Relaxed structures: InGaNSb

Biaxial strain was applied to InGaNSb in the (0001) plane. Positive strain is tensile. Indices refer to the conventional cell of the ordered crystal (R3m). The atoms and the rest of the lattice relaxed, so that the only stress is the imposed one.

InGaNSb (R3m), +0.8% biaxial strain in the (0001) plane, relaxed in PBEsol (VASP):
{"group": "R3m", "cell": {"a": 3.909, "c": 19.658}, "sites": [["Ga", "3a", 0, 0, 0.0223], ["In", "3a", 0, 0, 0.481], ["N", "3a", 0, 0, 0.1204], ["Sb", "3a", 0, 0, 0.6263]]}

InGaNSb (R3m), +1.6% biaxial strain in the (0001) plane, relaxed in PBEsol (VASP):
{"group": "R3m", "cell": {"a": 3.94, "c": 19.558}, "sites": [["Ga", "3a", 0, 0, 0.0219], ["In", "3a", 0, 0, 0.4809], ["N", "3a", 0, 0, 0.1205], ["Sb", "3a", 0, 0, 0.6268]]}

InGaNSb (R3m), +2.4% biaxial strain in the (0001) plane, relaxed in PBEsol (VASP):
{"group": "R3m", "cell": {"a": 3.971, "c": 19.465}, "sites": [["Ga", "3a", 0, 0, 0.9785], ["In", "3a", 0, 0, 0.5192], ["N", "3a", 0, 0, 0.8795], ["Sb", "3a", 0, 0, 0.3728]]}

InGaNSb (R3m), +2.4% biaxial strain in the (0001) plane, other dimensions held, relaxed in PBEsol (VASP) (doubtful):
{"group": "R3m", "cell": {"a": 3.971, "c": 19.766}, "sites": [["Ga", "3a", 0, 0, 0.978], ["In", "3a", 0, 0, 0.5191], ["N", "3a", 0, 0, 0.8801], ["Sb", "3a", 0, 0, 0.3728]]}
